Relaxed structures: Pd3AgCu2

One point defect at a time was put into Pd3AgCu2: Cu vacancy; Pd vacancy (8-fold site); Cu-on-Pd antisite (8-fold site). The perfect cell has 24 atoms. Its lattice was held, and the atoms relaxed.

Pd3AgCu2 (P4/mmm), relaxed in PBEsol:
{"group": "P4/mmm", "cell": {"a": 2.929, "c": 9.695}, "sites": [["Ag", "1d", 0.5, 0.5, 0.5], ["Cu", "2h", 0.5, 0.5, 0.1555], ["Pd", "1a", 0, 0, 0], ["Pd", "2g", 0, 0, 0.3098]]}

Pd3AgCu2 (P4/mmm), relaxed in r2SCAN+D3(BJ):
{"group": "P4/mmm", "cell": {"a": 2.943, "c": 9.625}, "sites": [["Ag", "1d", 0.5, 0.5, 0.5], ["Cu", "2h", 0.5, 0.5, 0.155], ["Pd", "1a", 0, 0, 0], ["Pd", "2g", 0, 0, 0.3091]]}

A neutral Cu vacancy in Pd3AgCu2 (P4/mmm), 24-atom cell, relaxed in r2SCAN:
{"group": "I4mm", "cell": {"a": 5.928, "c": 19.391}, "sites": [["Ag", "2a", 0, 0, 0.5004], ["Ag", "2a", 0, 0, 0.9973], ["Ag", "4b", 0, 0.5, 0.4988], ["Cu", "2a", 0, 0, 0.1707], ["Cu", "2a", 0, 0, 0.6767], ["Cu", "2a", 0, 0, 0.8274], ["Cu", "4b", 0, 0.5, 0.1742], ["Cu", "4b", 0, 0.5, 0.3271], ["Pd", "8c", 0.2432, 0.2432, 0.4018], ["Pd", "8c", 0.2436, 0.2436, 0.2519], ["Pd", "8c", 0.2487, 0.2487, 0.5962]]}

A neutral Cu vacancy in Pd3AgCu2 (P4/mmm), 24-atom cell, relaxed in PBEsol:
{"group": "I4mm", "cell": {"a": 5.859, "c": 19.391}, "sites": [["Ag", "2a", 0, 0, 0.5003], ["Ag", "2a", 0, 0, 0.9971], ["Ag", "4b", 0, 0.5, 0.4988], ["Cu", "2a", 0, 0, 0.1707], ["Cu", "2a", 0, 0, 0.6764], ["Cu", "2a", 0, 0, 0.8277], ["Cu", "4b", 0, 0.5, 0.1738], ["Cu", "4b", 0, 0.5, 0.3275], ["Pd", "8c", 0.2428, 0.2428, 0.4023], ["Pd", "8c", 0.2433, 0.2433, 0.2522], ["Pd", "8c", 0.2488, 0.2488, 0.5954]]}

A neutral Cu vacancy in Pd3AgCu2 (P4/mmm), 24-atom cell, relaxed in r2SCAN+D3(BJ):
{"group": "I4mm", "cell": {"a": 5.886, "c": 19.249}, "sites": [["Ag", "2a", 0, 0, 0.5004], ["Ag", "2a", 0, 0, 0.9971], ["Ag", "4b", 0, 0.5, 0.4988], ["Cu", "2a", 0, 0, 0.1706], ["Cu", "2a", 0, 0, 0.6767], ["Cu", "2a", 0, 0, 0.8275], ["Cu", "4b", 0, 0.5, 0.1741], ["Cu", "4b", 0, 0.5, 0.3273], ["Pd", "8c", 0.2429, 0.2429, 0.402], ["Pd", "8c", 0.2431, 0.2431, 0.2521], ["Pd", "8c", 0.2488, 0.2488, 0.5958]]}

A neutral Pd vacancy (8-fold site) in Pd3AgCu2 (P4/mmm), 24-atom cell, relaxed in r2SCAN:
{"group": "I4/mmm", "cell": {"a": 5.928, "c": 19.391}, "sites": [["Ag", "8f", 0.25, 0.25, 0.25], ["Cu", "16m", 0.2355, 0.2355, 0.0733], ["Pd", "2b", 0, 0, 0.5], ["Pd", "4c", 0, 0.5, 0], ["Pd", "4e", 0, 0, 0.1562], ["Pd", "4e", 0, 0, 0.3511], ["Pd", "8g", 0, 0.5, 0.1515]]}

A neutral Pd vacancy (8-fold site) in Pd3AgCu2 (P4/mmm), 24-atom cell, relaxed in PBEsol:
{"group": "I4/mmm", "cell": {"a": 5.859, "c": 19.391}, "sites": [["Ag", "8f", 0.25, 0.25, 0.25], ["Cu", "16m", 0.2347, 0.2347, 0.0735], ["Pd", "2b", 0, 0, 0.5], ["Pd", "4c", 0, 0.5, 0], ["Pd", "4e", 0, 0, 0.1572], ["Pd", "4e", 0, 0, 0.3509], ["Pd", "8g", 0, 0.5, 0.1521]]}

A neutral Pd vacancy (8-fold site) in Pd3AgCu2 (P4/mmm), 24-atom cell, relaxed in r2SCAN+D3(BJ):
{"group": "I4/mmm", "cell": {"a": 5.886, "c": 19.249}, "sites": [["Ag", "8f", 0.25, 0.25, 0.25], ["Cu", "16m", 0.2341, 0.2341, 0.0731], ["Pd", "2b", 0, 0, 0.5], ["Pd", "4c", 0, 0.5, 0], ["Pd", "4e", 0, 0, 0.1567], ["Pd", "4e", 0, 0, 0.3512], ["Pd", "8g", 0, 0.5, 0.1518]]}

A neutral Cu-on-Pd antisite (8-fold site) in Pd3AgCu2 (P4/mmm), 24-atom cell, relaxed in r2SCAN:
{"group": "I4/mmm", "cell": {"a": 5.928, "c": 19.391}, "sites": [["Ag", "8f", 0.25, 0.25, 0.25], ["Cu", "2a", 0, 0, 0], ["Cu", "16m", 0.2441, 0.2441, 0.0756], ["Pd", "2b", 0, 0, 0.5], ["Pd", "4c", 0, 0.5, 0], ["Pd", "4e", 0, 0, 0.1542], ["Pd", "4e", 0, 0, 0.3484], ["Pd", "8g", 0, 0.5, 0.1532]]}

A neutral Cu-on-Pd antisite (8-fold site) in Pd3AgCu2 (P4/mmm), 24-atom cell, relaxed in PBEsol:
{"group": "I4/mmm", "cell": {"a": 5.859, "c": 19.391}, "sites": [["Ag", "8f", 0.25, 0.25, 0.25], ["Cu", "2a", 0, 0, 0], ["Cu", "16m", 0.2441, 0.2441, 0.0761], ["Pd", "2b", 0, 0, 0.5], ["Pd", "4c", 0, 0.5, 0], ["Pd", "4e", 0, 0, 0.1553], ["Pd", "4e", 0, 0, 0.3478], ["Pd", "8g", 0, 0.5, 0.1538]]}

A neutral Cu-on-Pd antisite (8-fold site) in Pd3AgCu2 (P4/mmm), 24-atom cell, relaxed in r2SCAN+D3(BJ):
{"group": "I4/mmm", "cell": {"a": 5.886, "c": 19.249}, "sites": [["Ag", "8f", 0.25, 0.25, 0.25], ["Cu", "2a", 0, 0, 0], ["Cu", "16m", 0.244, 0.244, 0.0757], ["Pd", "2b", 0, 0, 0.5], ["Pd", "4c", 0, 0.5, 0], ["Pd", "4e", 0, 0, 0.1546], ["Pd", "4e", 0, 0, 0.3481], ["Pd", "8g", 0, 0.5, 0.1535]]}
